Crystal record: Ta5Cu (C2/m)

This crystal was built from Mo5Ni (C2/m; itself made from Mo by substitution) by replacing Ni by Cu, then replacing Mo by Ta.

Our DFT code relaxed the cell in r2SCAN, with our DFT code's soft PAW datasets, plane waves to 500 eV, Gaussian smearing of 0.1 eV. A copy was also relaxed with the hybrid HSE06 (our DFT code) and PBEsol (our DFT code).

Computing times, on virtual CPUs of a shared AMD EPYC server
Method | k-points | One run
r2SCAN (our DFT code) | 15×15×15 | 3.2 min on 2 CPUs
r2SCAN (VASP) | 15×15×15 | not given
PBEsol (our DFT code) | 15×15×15 | 1.9 min on 2 CPUs
HSE06 (our DFT code) | 12×12×12 | 59 s on 16 CPUs
One run is the wall time to compute the 6-atom cell from scratch, at fixed geometry with those k-points, plus any analysis of its bands, orbitals and charges, which differs between methods.

A machine-learned potential finds that this structure, once disturbed, distorts and gains at least 43 meV per atom. HSE06 tends to make a metal's bands too wide and its moments too large, so a GGA is often nearer to measurement. The density of states is a broadened average over interpolated bands, and can be 20% or more from the value at the Fermi level itself.

The crystal is monoclinic (C2/m). Its primitive cell in POSCAR format:
Ta5Cu
1.0
0 -2.8953 0
-4.7445 1.4476 0.0468
-1.2232 1.4476 -7.5465
Cu Ta
1 5
Direct
0 0.5 0.5
0.3204 0.4512 0.1896
0 0 0
0.6796 0.5488 0.8104
0.3507 0.0515 0.6499
0.6493 0.9485 0.3501

At 0 K, PBEsol finds it unstable against strain. In r2SCAN it is unstable against its elements.

Property | Method and value
Formation energy (eV/atom) | r2SCAN gives 0.169, HSE06 gives 0.165, PBEsol gives 0.175
Volume per atom (Å³) | r2SCAN gives 17.31, HSE06 gives 17.43, PBEsol gives 16.96
Density of states at E_F (states/eV per atom) | r2SCAN gives 0.78, HSE06 gives 0.61, PBEsol gives 0.84
Highest phonon at Γ (cm⁻¹) | PBEsol gives 219

It has no band gap in r2SCAN, and the states at the Fermi level are mainly Ta d. It has none in HSE06 either. The machine-learned potential SevenNet-0 has no result, as it relaxes the crystal to another structure. The force field EAM has no result, as it relaxes the parent to another structure.